Relaxed structures: TiNbO4

Films of TiNbO4 with (010) faces were cut to different thicknesses. Each has the bulk's composition, and bare surfaces. Indices refer to the conventional cell of the ordered crystal (Cmmm). On the tetragonal axes of the simpler crystal in which Ti and Nb aren't told apart, (010) is of the type {110}. The in-plane lattice was held at the bulk's, and all atoms relaxed.

The (010) surface of TiNbO4 (Cmmm), 13.7 Å film, relaxed in PBE (VASP):
24
Lattice="2.9871 0 0 0 6.6827 0 0 0 26.0388" pbc="T T F"
O 1.494 0 6.537
Nb 0 0 7.731
O 0 2.068 7.747
O 0 4.615 7.747
Ti 1.494 3.341 8.079
O 1.494 0 9.161
O 1.494 3.341 9.906
Ti 1.494 0 11.218
O 0 1.33 11.249
O 0 5.353 11.249
Nb 0 3.341 11.408
O 1.494 3.341 12.824
O 1.494 0 13.215
Nb 0 0 14.631
O 0 2.011 14.79
Ti 1.494 3.341 14.821
O 0 4.671 14.79
O 1.494 0 16.133
O 1.494 3.341 16.878
Ti 1.494 0 17.959
O 0 1.274 18.292
Nb 0 3.341 18.307
O 0 5.409 18.292
O 1.494 3.341 19.502
